Relaxed structures: Zn2Cd2STe3

In Zn2Cd2STe3, every S atom was replaced by O or Se. Each began in the structure of Zn2Cd2STe3, and the atoms and the lattice relaxed within its symmetry.

Zn2Cd2STe3 (C2), relaxed in HSE06:
{"group": "C2", "cell": {"a": 13.643, "b": 6.202, "c": 6.195, "beta": 116.31}, "sites": [["Cd", "4c", 0.1189, 0.7296, 0.853], ["S", "2b", 0, 0.4771, 0.5], ["Te", "2a", 0, 0.0252, 0], ["Te", "4c", 0.2498, 0.0011, 0.7255], ["Zn", "4c", 0.1161, 0.2682, 0.3882]]}

Zn2Cd2OTe3 (C2), relaxed in PBEsol:
{"group": "C2", "cell": {"a": 12.712, "b": 5.977, "c": 5.957, "beta": 116.29}, "sites": [["Cd", "4c", 0.1098, 0.7007, 0.8212], ["O", "2b", 0, 0.4731, 0.5], ["Te", "2a", 0, 0.0312, 0], ["Te", "4c", 0.2494, 0.004, 0.7224], ["Zn", "4c", 0.104, 0.2931, 0.4058]]}

Zn2Cd2OTe3 (C2), relaxed in r2SCAN:
{"group": "C2", "cell": {"a": 12.797, "b": 6.022, "c": 6.003, "beta": 115.99}, "sites": [["Cd", "4c", 0.1097, 0.6993, 0.8184], ["O", "2b", 0, 0.4711, 0.5], ["Te", "2a", 0, 0.0315, 0], ["Te", "4c", 0.2496, 0.0065, 0.7232], ["Zn", "4c", 0.1038, 0.2929, 0.4045]]}

Zn2Cd2SeTe3 (C2), relaxed in HSE06:
{"group": "C2", "cell": {"a": 13.845, "b": 6.265, "c": 6.26, "beta": 116.46}, "sites": [["Cd", "4c", 0.1213, 0.7379, 0.8616], ["Se", "2b", 0, 0.4773, 0.5], ["Te", "2a", 0, 0.0241, 0], ["Te", "4c", 0.2499, 0.0008, 0.7264], ["Zn", "4c", 0.1198, 0.2607, 0.3826]]}

Zn2Cd2SeTe3 (C2), held on the lattice of Zn2Cd2STe3, relaxed in HSE06:
{"group": "C2", "cell": {"a": 13.643, "b": 6.202, "c": 6.195, "beta": 116.31}, "sites": [["Cd", "4c", 0.1211, 0.7371, 0.8616], ["Se", "2b", 0, 0.4776, 0.5], ["Te", "2a", 0, 0.0251, 0], ["Te", "4c", 0.2498, 0.0011, 0.7261], ["Zn", "4c", 0.1198, 0.2605, 0.3827]]}

Zn2Cd2SeTe3 (C2), held on the lattice of Zn2Cd2STe3, relaxed in PBEsol:
{"group": "C2", "cell": {"a": 13.469, "b": 6.13, "c": 6.122, "beta": 116.34}, "sites": [["Cd", "4c", 0.121, 0.737, 0.8617], ["Se", "2b", 0, 0.4766, 0.5], ["Te", "2a", 0, 0.0264, 0], ["Te", "4c", 0.2498, 0.001, 0.7249], ["Zn", "4c", 0.1198, 0.2605, 0.3829]]}

Zn2Cd2SeTe3 (C2), held on the lattice of Zn2Cd2STe3, relaxed in r2SCAN:
{"group": "C2", "cell": {"a": 13.572, "b": 6.19, "c": 6.18, "beta": 116.3}, "sites": [["Cd", "4c", 0.1208, 0.7367, 0.8609], ["Se", "2b", 0, 0.4753, 0.5], ["Te", "2a", 0, 0.0271, 0], ["Te", "4c", 0.2498, 0.0017, 0.7247], ["Zn", "4c", 0.1199, 0.2604, 0.3825]]}
